Relaxed structures: Al2O3

In Al2O3, every Al atom was replaced by Ga or Lu. Each began in the structure of Al2O3, and the atoms and the lattice relaxed within its symmetry.

Lu2O3 (R-3), relaxed in PBE (doubtful):
{"group": "R-3", "cell": {"a": 5.727, "c": 15.621}, "sites": [["Lu", "3a", 0, 0, 0], ["Lu", "3b", 0, 0, 0.5], ["Lu", "6c", 0, 0, 0.2987], ["O", "18f", 0.0179, 0.3038, 0.5954]]}

Ga2O3 (R-3), held on the lattice of Al2O3, relaxed in PBE:
{"group": "R-3", "cell": {"a": 4.85, "c": 13.571}, "sites": [["Ga", "3a", 0, 0, 0], ["Ga", "3b", 0, 0, 0.5], ["Ga", "6c", 0, 0, 0.2977], ["O", "18f", 0.0139, 0.647, 0.255]]}
